Relaxed structures: MgGaSnN3

One point defect at a time was put into MgGaSnN3: Ga vacancy; Sn vacancy; Mg-on-Sn antisite. The perfect cell has 36 atoms. Its lattice was held, and the atoms relaxed.

MgGaSnN3 (Cc), relaxed in r2SCAN:
{"group": "Cc", "cell": {"a": 10.055, "b": 5.798, "c": 5.362, "beta": 90.05}, "sites": [["Ga", "4a", 0.496, 0.1626, 0.01], ["Mg", "4a", 0.3375, 0.3347, 0.5128], ["N", "4a", 0.0026, 0.3502, 0.1447], ["N", "4a", 0.1572, 0.17, 0.6232], ["N", "4a", 0.3402, 0.3229, 0.1239], ["Sn", "4a", 0.1665, 0.1757, 0.0134]]}

MgGaSnN3 (Cc), relaxed in PBEsol:
{"group": "Cc", "cell": {"a": 10.058, "b": 5.799, "c": 5.361, "beta": 90.06}, "sites": [["Ga", "4a", 0.4961, 0.1625, 0.01], ["Mg", "4a", 0.3375, 0.3346, 0.5129], ["N", "4a", 0.0026, 0.3504, 0.1448], ["N", "4a", 0.1572, 0.1704, 0.623], ["N", "4a", 0.3403, 0.3228, 0.1238], ["Sn", "4a", 0.1664, 0.1755, 0.0136]]}

MgGaSnN3 (Cc), relaxed in r2SCANh:
{"group": "Cc", "cell": {"a": 10.031, "b": 5.783, "c": 5.344, "beta": 90.05}, "sites": [["Ga", "4a", 0.496, 0.1626, 0.0101], ["Mg", "4a", 0.3375, 0.3347, 0.513], ["N", "4a", 0.003, 0.3501, 0.1445], ["N", "4a", 0.1571, 0.1693, 0.6236], ["N", "4a", 0.34, 0.3224, 0.1235], ["Sn", "4a", 0.1664, 0.1756, 0.0134]]}

MgGaSnN3 (Cc), relaxed in HSE06:
{"group": "Cc", "cell": {"a": 10.046, "b": 5.791, "c": 5.349, "beta": 90.04}, "sites": [["Ga", "4a", 0.4961, 0.1627, 0.0102], ["Mg", "4a", 0.3374, 0.3348, 0.5129], ["N", "4a", 0.0033, 0.3496, 0.1441], ["N", "4a", 0.1571, 0.1687, 0.6242], ["N", "4a", 0.3397, 0.3222, 0.1231], ["Sn", "4a", 0.1664, 0.1754, 0.0135]]}

A neutral Ga vacancy in MgGaSnN3 (Cc), 36-atom cell, spin-polarized, relaxed in r2SCAN:
35
Lattice="0.0022 5.7976 5.3616 -5.0254 -2.8988 5.3595 5.0298 -2.8988 5.3636" pbc="T T T"
N -1.584 -0.984 3.365
N 1.598 -1.026 3.354
N -0.03 2.039 3.462
Mg 1.685 -0.921 5.441
Ga 0.041 1.958 5.418
Sn -1.701 -1.006 5.47
N 0.019 -2.035 5.878
N -3.428 -1.892 6.046
N 3.44 -1.926 6.049
N -1.577 0.989 6.033
N 1.616 1.046 6.017
N -0.031 3.774 6.14
Mg -3.392 -1.941 8.123
Sn 3.374 -1.902 8.124
Sn -1.68 0.995 8.124
Mg 1.619 1.01 8.069
Ga 0.03 3.846 8.105
N -1.689 -0.957 8.688
N -3.433 1.9 8.683
N 3.435 1.924 8.7
N 1.784 -0.873 8.826
N -0.034 2.033 8.803
N 0.004 -3.984 8.914
Sn -1.658 -1.024 10.725
Ga 0.034 -3.845 10.84
Mg -3.397 1.938 10.767
Ga 0.046 1.899 10.755
Sn 3.353 1.88 10.783
Mg 1.622 -0.975 10.866
N -1.579 0.984 11.373
N 1.617 1.022 11.389
N -0.042 -2.038 11.509
Sn -1.696 1.023 13.449
Mg 1.686 0.97 13.444
Ga 0.031 -1.946 13.466

A neutral Ga vacancy in MgGaSnN3 (Cc), 36-atom cell, spin-polarized, relaxed in PBEsol:
35
Lattice="0.0027 5.7995 5.3614 -5.0262 -2.8997 5.3589 5.0317 -2.8997 5.364" pbc="T T T"
N -1.581 -0.987 3.354
N 1.602 -1.033 3.354
N -0.029 2.037 3.46
Ga 0.04 1.96 5.414
Sn -1.68 -1.022 5.463
Mg 1.677 -0.931 5.454
N 0.025 -2.038 5.915
N -3.425 -1.888 6.037
N 3.446 -1.925 6.044
N -1.574 0.985 6.023
N 1.616 1.048 6.016
N -0.028 3.771 6.14
Mg -3.408 -1.957 8.112
Sn 3.357 -1.898 8.124
Sn -1.672 1.012 8.11
Mg 1.623 1.003 8.077
Ga 0.034 3.848 8.105
N -1.72 -0.942 8.707
N -3.43 1.891 8.686
N 3.441 1.921 8.697
N 1.753 -0.89 8.805
N -0.03 2.035 8.805
N 0.012 -3.947 8.901
Ga 0.036 -3.847 10.815
Sn -1.653 -1.018 10.756
Mg 1.624 -0.985 10.843
Mg -3.394 1.936 10.773
Ga 0.048 1.919 10.768
Sn 3.357 1.88 10.784
N -1.575 0.989 11.378
N 1.618 1.012 11.378
N -0.037 -2.043 11.514
Mg 1.675 0.98 13.446
Ga 0.031 -1.952 13.466
Sn -1.669 1.035 13.464

A neutral Ga vacancy in MgGaSnN3 (Cc), 36-atom cell, spin-polarized, relaxed in r2SCANh:
35
Lattice="0.0023 5.7828 5.3438 -5.0134 -2.8914 5.3417 5.0179 -2.8914 5.3459" pbc="T T T"
N 1.595 -1.025 3.341
N -1.579 -0.977 3.359
N -0.032 2.036 3.45
Mg 1.685 -0.916 5.42
Ga 0.04 1.953 5.401
Sn -1.703 -0.997 5.455
N 0.015 -2.029 5.851
N -3.42 -1.885 6.026
N 3.432 -1.924 6.033
N -1.573 0.986 6.017
N 1.615 1.045 5.996
N -0.035 3.766 6.119
Mg 1.613 1.009 8.042
Mg -3.377 -1.931 8.101
Sn 3.374 -1.9 8.098
Sn -1.68 0.987 8.101
Ga 0.029 3.835 8.078
N -1.674 -0.956 8.654
N -3.425 1.897 8.65
N 3.427 1.923 8.673
N 1.791 -0.87 8.801
N -0.04 2.027 8.772
N -0.003 -3.984 8.885
Sn -1.656 -1.022 10.679
Mg -3.39 1.934 10.73
Ga 0.045 1.888 10.715
Sn 3.345 1.875 10.747
Ga 0.034 -3.835 10.813
Mg 1.618 -0.97 10.84
N -1.574 0.977 11.334
N 1.615 1.025 11.352
N -0.047 -2.031 11.469
Ga 0.03 -1.939 13.421
Sn -1.701 1.014 13.399
Mg 1.687 0.965 13.401

A neutral Ga vacancy in MgGaSnN3 (Cc), 36-atom cell, spin-polarized, relaxed in HSE06:
35
Lattice="0.0017 5.7913 5.3489 -5.0212 -2.8957 5.3473 5.0246 -2.8957 5.3505" pbc="T T T"
N 1.601 -1.027 3.339
N -1.583 -0.974 3.363
N -0.032 2.037 3.452
Mg 1.69 -0.915 5.42
Ga 0.04 1.956 5.408
Sn -1.709 -0.994 5.457
N 0.012 -2.028 5.841
N -3.421 -1.886 6.031
N 3.435 -1.93 6.042
N -1.577 0.984 6.027
N 1.619 1.047 6.002
N -0.039 3.774 6.123
Mg 1.614 1.009 8.05
Mg -3.377 -1.93 8.11
Sn 3.384 -1.902 8.107
Sn -1.686 0.984 8.111
Ga 0.027 3.841 8.087
N -1.677 -0.953 8.668
N -3.429 1.9 8.657
N 3.429 1.926 8.686
N 1.804 -0.87 8.812
N -0.045 2.026 8.777
N -0.007 -4.003 8.895
Sn -1.662 -1.021 10.689
Mg -3.396 1.938 10.74
Ga 0.043 1.887 10.722
Ga 0.032 -3.841 10.828
Sn 3.348 1.88 10.758
Mg 1.62 -0.969 10.853
N -1.578 0.977 11.35
N 1.618 1.03 11.362
N -0.052 -2.031 11.477
Ga 0.028 -1.941 13.434
Sn -1.707 1.01 13.412
Mg 1.689 0.964 13.412

A neutral Sn vacancy in MgGaSnN3 (Cc), 36-atom cell, spin-polarized, relaxed in r2SCAN:
35
Lattice="0.0022 5.7976 5.3616 -5.0254 -2.8988 5.3595 5.0298 -2.8988 5.3636" pbc="T T T"
N -1.619 -0.996 3.332
N 1.406 -0.929 3.418
N -0.016 2.013 3.459
Sn -1.671 -1.022 5.423
Mg 1.665 -0.969 5.444
Ga 0.042 1.954 5.416
N -3.414 -1.855 6.043
N 3.463 -1.906 6.028
N -1.579 0.982 6.025
N 1.608 1.026 6.022
N -0.021 -2.018 6.14
N -0.037 3.759 6.137
Mg -3.346 -1.936 8.102
Ga 0.022 -1.94 8.086
Sn 3.359 -1.89 8.123
Sn -1.67 1.009 8.125
Mg 1.602 0.967 8.084
Ga 0.008 3.827 8.081
N -1.574 -0.987 8.72
N 1.613 -1.02 8.691
N 3.448 1.658 8.741
N -3.408 1.865 8.73
N -0.025 2.031 8.81
N 0.158 -3.665 8.893
Ga 0.045 -3.832 10.803
Sn -1.662 -1.025 10.827
Mg 1.648 -0.951 10.773
Sn 3.361 1.902 10.794
Mg -3.417 1.961 10.837
Ga 0.072 1.979 10.78
N -1.585 1.024 11.133
N 1.619 1.031 11.38
N 0 -2.012 11.517
Mg 1.607 0.92 13.444
Ga 0.091 -1.974 13.457

A neutral Sn vacancy in MgGaSnN3 (Cc), 36-atom cell, spin-polarized, relaxed in PBEsol:
35
Lattice="0.0027 5.7995 5.3614 -5.0262 -2.8997 5.3589 5.0317 -2.8997 5.364" pbc="T T T"
N -1.628 -1.002 3.34
N 1.382 -0.931 3.408
N -0.014 2.004 3.467
Sn -1.671 -1.023 5.432
Ga 0.035 1.951 5.424
Mg 1.676 -0.965 5.451
N 3.468 -1.907 6.026
N -1.578 0.978 6.038
N 1.612 1.026 6.01
N -0.012 -2.022 6.133
N -3.418 -1.864 6.053
N -0.046 3.762 6.132
Ga 0.026 -1.951 8.09
Mg -3.338 -1.922 8.124
Sn 3.367 -1.9 8.119
Sn -1.667 1.001 8.149
Mg 1.624 0.979 8.087
Ga -0.013 3.823 8.07
N -1.562 -0.999 8.728
N 1.62 -1.023 8.688
N 3.449 1.685 8.711
N -3.415 1.862 8.724
N -0.016 2.036 8.803
N 0.171 -3.664 8.896
Sn 3.362 1.907 10.744
Ga 0.044 -3.828 10.795
Mg 1.656 -0.955 10.78
Mg -3.41 1.95 10.841
Ga 0.059 1.964 10.784
Sn -1.65 -0.995 10.854
N -1.59 1.036 11.118
N 1.624 1.034 11.369
N 0.008 -2.017 11.52
Mg 1.596 0.921 13.437
Ga 0.069 -1.968 13.465

A neutral Sn vacancy in MgGaSnN3 (Cc), 36-atom cell, spin-polarized, relaxed in r2SCANh:
35
Lattice="0.0023 5.7828 5.3438 -5.0134 -2.8914 5.3417 5.0179 -2.8914 5.3459" pbc="T T T"
N -1.614 -0.989 3.321
N 1.407 -0.929 3.406
N -0.018 2.006 3.444
Sn -1.668 -1.019 5.403
Mg 1.66 -0.967 5.43
Ga 0.042 1.949 5.395
N 3.456 -1.905 6.01
N -3.402 -1.849 6.021
N -1.574 0.976 6.004
N 1.606 1.026 6.001
N -0.026 -2.012 6.119
N -0.04 3.75 6.116
Mg -3.338 -1.931 8.076
Ga 0.024 -1.929 8.058
Sn 3.351 -1.884 8.096
Sn -1.667 1.007 8.094
Mg 1.594 0.965 8.058
Ga 0.006 3.816 8.055
N -1.568 -0.979 8.693
N 1.612 -1.016 8.659
N 3.44 1.66 8.715
N -3.398 1.857 8.7
N -0.032 2.025 8.781
N 0.156 -3.656 8.862
Mg 1.643 -0.948 10.736
Ga 0.074 1.978 10.743
Ga 0.045 -3.824 10.771
Sn -1.658 -1.028 10.788
Sn 3.353 1.898 10.766
Mg -3.41 1.956 10.801
N -1.579 1.016 11.105
N 1.616 1.031 11.34
N -0.004 -2.008 11.477
Ga 0.095 -1.973 13.412
Mg 1.606 0.916 13.4

A neutral Sn vacancy in MgGaSnN3 (Cc), 36-atom cell, spin-polarized, relaxed in HSE06:
35
Lattice="0.0017 5.7913 5.3489 -5.0212 -2.8957 5.3473 5.0246 -2.8957 5.3505" pbc="T T T"
N -1.618 -0.987 3.329
N 1.406 -0.926 3.415
N -0.021 2.006 3.446
Sn -1.671 -1.019 5.409
Mg 1.661 -0.966 5.439
Ga 0.041 1.951 5.401
N -3.404 -1.853 6.025
N 3.459 -1.912 6.019
N -1.577 0.974 6.014
N 1.612 1.031 6.007
N -0.03 -2.013 6.123
N -0.041 3.758 6.121
Mg -3.345 -1.934 8.082
Ga 0.025 -1.93 8.065
Sn 3.355 -1.888 8.105
Sn -1.67 1.007 8.102
Mg 1.597 0.966 8.065
Ga 0.004 3.823 8.065
N -1.572 -0.978 8.701
N 1.618 -1.017 8.665
N 3.443 1.66 8.732
N -3.401 1.859 8.702
N -0.035 2.025 8.785
N 0.161 -3.661 8.871
Mg 1.644 -0.95 10.746
Ga 0.045 -3.831 10.785
Sn -1.662 -1.031 10.794
Sn 3.357 1.9 10.782
Mg -3.417 1.96 10.805
Ga 0.074 1.981 10.751
N -1.584 1.013 11.107
N 1.619 1.033 11.35
N -0.01 -2.008 11.486
Ga 0.092 -1.977 13.425
Mg 1.61 0.918 13.413

A neutral Mg-on-Sn antisite in MgGaSnN3 (Cc), 36-atom cell, spin-polarized, relaxed in r2SCAN:
36
Lattice="0.0022 5.7976 5.3616 -5.0254 -2.8988 5.3595 5.0298 -2.8988 5.3636" pbc="T T T"
N -1.593 -0.991 3.344
N 1.558 -1 3.316
N -0.014 2.016 3.457
Sn -1.666 -1.018 5.435
Mg 1.684 -0.994 5.446
Ga 0.041 1.947 5.413
N -3.418 -1.864 6.019
N 3.467 -1.93 6.029
N -1.581 0.985 6.025
N 1.614 1.002 5.99
N -0.009 -2.021 6.125
N -0.029 3.758 6.134
Ga 0.028 -1.967 8.099
Mg -3.367 -1.911 8.1
Sn 3.367 -1.887 8.114
Sn -1.672 1.019 8.125
Mg 1.651 0.979 8.106
Ga 0.013 3.829 8.084
N -1.57 -0.977 8.713
N 1.615 -1.029 8.7
N -3.424 1.867 8.709
N 3.444 1.893 8.693
N 0.013 -3.737 8.836
N -0.02 2.03 8.816
Sn 3.355 1.873 10.745
Ga 0.037 -3.827 10.761
Sn -1.662 -0.967 10.83
Mg 1.636 -0.961 10.796
Mg -3.378 1.934 10.815
Ga 0.012 1.938 10.801
N -1.597 1.013 11.398
N 1.609 1.027 11.384
N -0.024 -2.025 11.509
Ga 0.014 -1.942 13.472
Mg -1.614 0.985 13.489
Mg 1.606 0.952 13.465

A neutral Mg-on-Sn antisite in MgGaSnN3 (Cc), 36-atom cell, spin-polarized, relaxed in PBEsol:
36
Lattice="0.0027 5.7995 5.3614 -5.0262 -2.8997 5.3589 5.0317 -2.8997 5.364" pbc="T T T"
N -1.601 -0.998 3.342
N 1.58 -1.021 3.327
N -0.017 2.019 3.46
Sn -1.667 -1.022 5.437
Mg 1.664 -0.968 5.413
Ga 0.038 1.951 5.419
N -3.426 -1.87 6.027
N 3.459 -1.918 6.027
N -1.579 0.983 6.029
N 1.615 1.023 6.006
N -0.01 -2.027 6.133
N -0.038 3.762 6.134
Ga 0.038 -1.977 8.107
Mg -3.364 -1.942 8.124
Sn 3.362 -1.89 8.115
Sn -1.669 1.017 8.133
Mg 1.656 0.983 8.109
Ga 0.045 3.845 8.092
N -1.567 -0.987 8.708
N 1.615 -1.02 8.703
N -3.425 1.866 8.712
N 3.451 1.892 8.688
N -0.002 -3.747 8.834
N -0.016 2.036 8.814
Sn 3.357 1.885 10.743
Ga 0.035 -3.83 10.752
Sn -1.656 -0.971 10.825
Mg 1.642 -0.961 10.797
Mg -3.376 1.925 10.827
Ga 0.019 1.941 10.795
N -1.582 1.008 11.365
N 1.613 1.031 11.381
N -0.017 -2.03 11.51
Ga 0.02 -1.945 13.469
Mg -1.643 1.005 13.461
Mg 1.601 0.952 13.467

A neutral Mg-on-Sn antisite in MgGaSnN3 (Cc), 36-atom cell, spin-polarized, relaxed in r2SCANh:
36
Lattice="0.0023 5.7828 5.3438 -5.0134 -2.8914 5.3417 5.0179 -2.8914 5.3459" pbc="T T T"
N 1.588 -1.013 3.248
N -1.61 -0.993 3.332
N -0.028 2.01 3.448
Sn -1.673 -1.012 5.414
Ga 0.041 1.943 5.398
Mg 1.677 -0.967 5.452
N -3.411 -1.863 6.016
N 3.451 -1.919 6
N -1.577 0.979 6.007
N 1.616 1.008 5.968
N -0.011 -2.006 6.085
N -0.028 3.756 6.119
Ga 0.018 -1.913 8.047
Mg -3.371 -1.889 8.102
Sn 3.36 -1.89 8.088
Sn -1.67 1.018 8.1
Mg 1.656 0.976 8.083
Ga -0.001 3.808 8.055
N -1.569 -0.971 8.689
N 1.608 -1.045 8.666
N -3.413 1.854 8.683
N 3.442 1.878 8.671
N 0.038 -3.691 8.832
N -0.021 2.022 8.784
Sn 3.35 1.867 10.705
Ga 0.038 -3.811 10.788
Sn -1.654 -0.957 10.801
Mg 1.63 -0.956 10.761
Mg -3.361 1.926 10.77
Ga 0.013 1.931 10.757
N 1.608 1.031 11.339
N -1.584 1.013 11.363
N -0.025 -2.011 11.477
Ga 0.015 -1.941 13.436
Mg -1.634 0.92 13.416
Mg 1.622 0.909 13.392

A neutral Mg-on-Sn antisite in MgGaSnN3 (Cc), 36-atom cell, spin-polarized, relaxed in HSE06:
36
Lattice="0.0017 5.7913 5.3489 -5.0212 -2.8957 5.3473 5.0246 -2.8957 5.3505" pbc="T T T"
N 1.596 -1.021 3.241
N -1.618 -0.992 3.339
N -0.032 2.009 3.449
Sn -1.678 -1.013 5.421
Ga 0.039 1.947 5.404
Mg 1.677 -0.96 5.472
N -3.413 -1.868 6.026
N 3.453 -1.923 6.008
N -1.581 0.977 6.017
N 1.622 1.016 5.973
N -0.014 -2.006 6.088
N -0.033 3.767 6.123
Mg -3.377 -1.891 8.117
Ga 0.021 -1.909 8.055
Sn 3.362 -1.894 8.097
Sn -1.673 1.017 8.109
Mg 1.661 0.979 8.091
Ga -0.006 3.813 8.062
N -1.571 -0.972 8.698
N 1.615 -1.042 8.67
N -3.415 1.855 8.688
N 3.447 1.879 8.685
N 0.034 -3.696 8.844
N -0.025 2.023 8.788
Sn 3.353 1.873 10.716
Ga 0.038 -3.817 10.808
Sn -1.656 -0.958 10.809
Mg 1.633 -0.955 10.768
Mg -3.365 1.927 10.777
Ga 0.011 1.933 10.765
N 1.612 1.035 11.349
N -1.587 1.009 11.367
N -0.027 -2.011 11.487
Mg -1.644 0.907 13.416
Mg 1.625 0.904 13.4
Ga 0.013 -1.944 13.45
